Relaxed structures: Ga5AlP6

In Ga5AlP6, a fraction x of the Al atoms was replaced by Sb. Every composition used one cell of 24 atoms with 2 of these sites, and the atoms and the lattice relaxed.

Ga5AlP6 (P1), relaxed in PBEsol (VASP):
24
Lattice="6.3808 1.9252 0.0014 -0.0001 7.7013 -0.0003 1.7425 -1.9258 9.8395" pbc="T T T"
P 4.062 1.925 0.404
P 4.062 5.776 0.403
Al 3.482 3.85 1.638
Al 3.481 7.701 1.638
P 1.155 0 2.052
P 1.155 3.851 2.052
Ga 6.958 3.85 3.286
Ga 6.958 7.701 3.286
P 4.641 3.85 3.697
P 4.64 7.701 3.697
Ga 4.062 1.925 4.925
Ga 4.062 5.776 4.925
P 1.742 1.925 5.331
P 1.742 5.776 5.331
Ga 1.162 0 6.56
Ga 1.162 3.85 6.56
P 5.223 1.925 6.97
P 5.223 5.776 6.97
Ga 4.642 0 8.194
Ga 4.642 3.851 8.194
P 2.325 0 8.608
P 2.325 3.85 8.608
Ga 1.745 1.925 9.837
Ga 1.745 5.775 9.836

Ga5SbP6 (P1), relaxed in PBEsol (VASP):
24
Lattice="6.4968 1.6218 -0.2212 -0.3693 7.7089 0.0969 1.5061 -1.887 9.8122" pbc="T T T"
P 4.422 1.375 0.075
Ga 0.053 3.793 0.075
P 4.238 5.229 0.124
Ga -0.131 7.648 0.123
Sb 3.156 3.279 1.404
Sb 2.971 7.134 1.452
P 0.94 0.405 2.229
P 0.755 4.26 2.277
Ga 6.655 3.895 3.169
Ga 6.471 7.75 3.218
P 4.332 3.785 3.634
P 4.148 7.639 3.683
Ga 3.749 1.832 4.819
Ga 3.565 5.687 4.868
P 1.437 2.034 5.388
P 1.253 5.889 5.436
Ga 0.965 0.082 6.615
Ga 0.78 3.936 6.663
P 5.083 1.683 6.773
P 4.899 5.538 6.822
Ga 4.56 -0.275 7.978
Ga 4.375 3.579 8.026
P 2.26 -0.002 8.607
P 2.075 3.853 8.656
